Computed properties of SnPb3Br8 (P-6m2)

SnPb3Br8 was modelled from SnGe3I8 (P-6m2; itself made from GeI2 by substitution) by replacing I by Br, then replacing Ge by Pb.

rev-vdW-DF2: plane-wave DFT (Quantum ESPRESSO), gave the structure
HSE06: hybrid DFT (VASP), at the rev-vdW-DF2 geometry
GLLB-SC: DFT with a model potential (GPAW), at the rev-vdW-DF2 geometry

Computing times, on virtual CPUs of a shared server
Method | k-points | One run
rev-vdW-DF2 (Quantum ESPRESSO) | 7×7×1 | 2.4 min on 8 CPUs
GLLB-SC (GPAW) | 7×7×1 | not given
HSE06 (VASP) | 4×4×1 | not given
One run is the wall time to compute the 12-atom cell from scratch, at fixed geometry with those k-points, plus any analysis of its bands, orbitals and charges, which differs between methods.

The HSE06 k-mesh misses a band edge, which was reached by a step of 0.09 eV along the rev-vdW-DF2 bands. Spin-orbit coupling is left out of the properties listed below, though the crystal holds Pb. The formation energy's elemental references include the Br2 molecule.

The crystal is hexagonal (P-6m2). Its primitive cell in extended XYZ format, in Å:
12
Lattice="-2.0948 3.6282 0 -2.0948 -3.6282 0 0 0 30.1058" pbc="T T T"
Pb 0 0 7.512
Pb 0 0 15.053
Pb 0 0 22.594
Sn 0 0 0
Br -2.095 -1.209 1.84
Br -2.095 -1.209 5.637
Br -2.095 -1.209 9.386
Br -2.095 -1.209 13.179
Br -2.095 -1.209 16.927
Br -2.095 -1.209 20.72
Br -2.095 -1.209 24.469
Br -2.095 -1.209 28.266

Property | Method and value
Band gap (eV) | rev-vdW-DF2 gives 2.32, HSE06 gives 3.12, GLLB-SC gives 4.03
Formation energy (eV/atom) | rev-vdW-DF2 gives −0.989
Volume per atom (Å³) | rev-vdW-DF2 gives 38.14
Harmonic-mean electron mass (m_e) | rev-vdW-DF2 gives 0.912

In rev-vdW-DF2 the gap is indirect; the valence edge is mainly Br p and Sn s; the conduction edge is mainly Pb p, Br p and Sn p. Local-orbital LDA in the program CP2K disagrees on the volume per atom, giving 35.14 Å³.

At 0 K, local-orbital LDA in the program CP2K finds a vibration that is very soft or unstable.